Relaxed structures: CoNi3

Films of CoNi3 with (100) faces were cut to different thicknesses. Each has the bulk's composition, and bare surfaces. Indices refer to the conventional cell of the ordered crystal (Imm2). On the hexagonal axes of the simpler crystal in which Co and Ni aren't told apart, (100) is of the type {11-20}. The in-plane lattice was held at the bulk's, and all atoms relaxed.

CoNi3 (Imm2), spin-polarized, relaxed in r2SCAN:
{"group": "Imm2", "cell": {"a": 2.454, "b": 8.051, "c": 4.278}, "sites": [["Co", "2a", 0, 0, 0.9996], ["Ni", "2b", 0, 0.5, 0.9993], ["Ni", "4d", 0, 0.251, 0.6674]]}

The (100) surface of CoNi3 (Imm2), 3.7 Å film, spin-polarized, relaxed in PBEsol:
12
Lattice="8.0077 0 0 0 4.2495 0 0 0 15.4479" pbc="T T F"
Ni 0 2.149 6.582
Co 4.004 2.189 6.627
Ni 2.01 3.503 6.581
Ni 5.997 3.503 6.581
Co 0 0.028 7.724
Ni 4.004 0.071 7.724
Ni 1.972 1.354 7.724
Ni 6.036 1.354 7.724
Co 4.004 2.189 8.821
Ni 0 2.149 8.866
Ni 2.01 3.503 8.867
Ni 5.997 3.503 8.867

The (100) surface of CoNi3 (Imm2), 3.7 Å film, spin-polarized, relaxed in r2SCAN:
12
Lattice="8.0511 0 0 0 4.2781 0 0 0 15.4479" pbc="T T F"
Ni 0 2.16 6.585
Co 4.026 2.191 6.594
Ni 1.993 3.541 6.58
Ni 6.058 3.541 6.58
Co 0 0.031 7.724
Ni 4.026 0.036 7.724
Ni 1.998 1.366 7.724
Ni 6.053 1.366 7.724
Ni 0 2.16 8.863
Co 4.026 2.191 8.854
Ni 1.993 3.541 8.868
Ni 6.058 3.541 8.868

The (100) surface of CoNi3 (Imm2), 4.9 Å film, spin-polarized, relaxed in PBEsol:
16
Lattice="8.0077 0 0 0 4.2495 0 0 0 16.6719" pbc="T T F"
Ni 0 2.179 6.587
Ni 2.017 3.501 6.593
Ni 5.991 3.501 6.593
Co 4.004 2.162 6.658
Co 0 0.038 7.689
Ni 4.004 0.034 7.701
Ni 1.988 1.373 7.69
Ni 6.02 1.373 7.69
Ni 0 2.158 8.971
Co 4.004 2.162 8.983
Ni 2.016 3.498 8.982
Ni 5.991 3.498 8.982
Co 0 0.037 10.014
Ni 4.004 0.055 10.085
Ni 1.987 1.377 10.078
Ni 6.021 1.377 10.078

The (100) surface of CoNi3 (Imm2), 4.9 Å film, spin-polarized, relaxed in r2SCAN:
16
Lattice="8.0511 0 0 0 4.2781 0 0 0 16.6719" pbc="T T F"
Ni 0 2.168 6.58
Co 4.026 2.171 6.61
Ni 2.003 3.546 6.59
Ni 6.048 3.546 6.59
Co 0 0.019 7.674
Ni 4.026 0.015 7.694
Ni 2.012 1.397 7.685
Ni 6.039 1.397 7.685
Ni 0 2.154 8.978
Co 4.026 2.158 8.998
Ni 2.014 3.536 8.987
Ni 6.038 3.536 8.987
Co 0 0.032 10.062
Ni 4.026 0.029 10.092
Ni 2.022 1.406 10.081
Ni 6.029 1.406 10.081

The (100) surface of CoNi3 (Imm2), 6.1 Å film, spin-polarized, relaxed in PBEsol:
20
Lattice="8.0077 0 0 0 4.2495 0 0 0 17.8959" pbc="T T F"
Co 4.004 2.149 6.625
Ni 0 2.164 6.602
Ni 2.002 3.518 6.592
Ni 6.005 3.518 6.592
Co 0 0.028 7.714
Ni 4.004 0.014 7.682
Ni 1.999 1.389 7.692
Ni 6.009 1.389 7.692
Ni 0 2.123 8.948
Co 4.004 2.117 8.948
Ni 2.012 3.539 8.948
Ni 5.995 3.539 8.948
Co 0 0.028 10.182
Ni 4.004 0.014 10.214
Ni 1.999 1.389 10.203
Ni 6.009 1.389 10.203
Co 4.004 2.149 11.271
Ni 0 2.164 11.294
Ni 2.002 3.518 11.304
Ni 6.005 3.518 11.304

The (100) surface of CoNi3 (Imm2), 6.1 Å film, spin-polarized, relaxed in r2SCAN:
20
Lattice="8.0511 0 0 0 4.2781 0 0 0 17.8959" pbc="T T F"
Ni 0 2.161 6.587
Co 4.026 2.176 6.586
Ni 1.986 3.545 6.59
Ni 6.065 3.545 6.59
Co 0 0.029 7.702
Ni 4.026 0.002 7.673
Ni 2.014 1.396 7.686
Ni 6.037 1.396 7.686
Ni 0 2.146 8.948
Co 4.026 2.118 8.948
Ni 2.023 3.577 8.948
Ni 6.028 3.577 8.948
Co 0 0.029 10.194
Ni 4.026 0.002 10.223
Ni 2.014 1.396 10.21
Ni 6.037 1.396 10.21
Ni 0 2.161 11.309
Co 4.026 2.176 11.31
Ni 1.986 3.545 11.306
Ni 6.065 3.545 11.306

The (100) surface of CoNi3 (Imm2), 7.3 Å film, spin-polarized, relaxed in PBEsol:
24
Lattice="8.0077 0 0 0 4.2495 0 0 0 19.1199" pbc="T T F"
Ni 0 2.166 6.598
Co 4.004 2.156 6.641
Ni 2.011 3.509 6.592
Ni 5.997 3.509 6.592
Co 0 0.032 7.701
Ni 4.004 0.026 7.711
Ni 1.995 1.379 7.699
Ni 6.013 1.379 7.699
Ni 0 2.133 8.944
Ni 1.999 3.537 8.949
Ni 6.009 3.537 8.949
Co 4.004 2.129 8.954
Co 0 0.004 10.166
Ni 4.004 0.008 10.176
Ni 2.005 1.412 10.171
Ni 6.003 1.412 10.171
Ni 0 2.151 11.409
Co 4.004 2.156 11.419
Ni 2.009 3.504 11.421
Ni 5.999 3.504 11.421
Co 0 0.031 12.479
Ni 4.004 0.041 12.522
Ni 1.993 1.385 12.528
Ni 6.015 1.385 12.528

The (100) surface of CoNi3 (Imm2), 7.3 Å film, spin-polarized, relaxed in r2SCAN:
24
Lattice="8.0511 0 0 0 4.2781 0 0 0 19.1199" pbc="T T F"
Ni 0 2.169 6.589
Co 4.026 2.159 6.606
Ni 1.993 3.547 6.591
Ni 6.059 3.547 6.591
Co 0 0.041 7.691
Ni 4.026 0 7.694
Ni 2.017 1.391 7.692
Ni 6.034 1.391 7.692
Ni 0 2.149 8.928
Ni 2.016 3.57 8.939
Ni 6.035 3.57 8.939
Co 4.026 2.13 8.971
Co 0 4.269 10.149
Ni 4.026 0.01 10.192
Ni 2.01 1.431 10.181
Ni 6.042 1.431 10.181
Ni 0 2.139 11.426
Co 4.026 2.18 11.429
Ni 2.008 3.53 11.428
Ni 6.043 3.53 11.428
Co 0 0.02 12.514
Ni 4.026 0.03 12.531
Ni 2.033 1.408 12.528
Ni 6.018 1.408 12.528
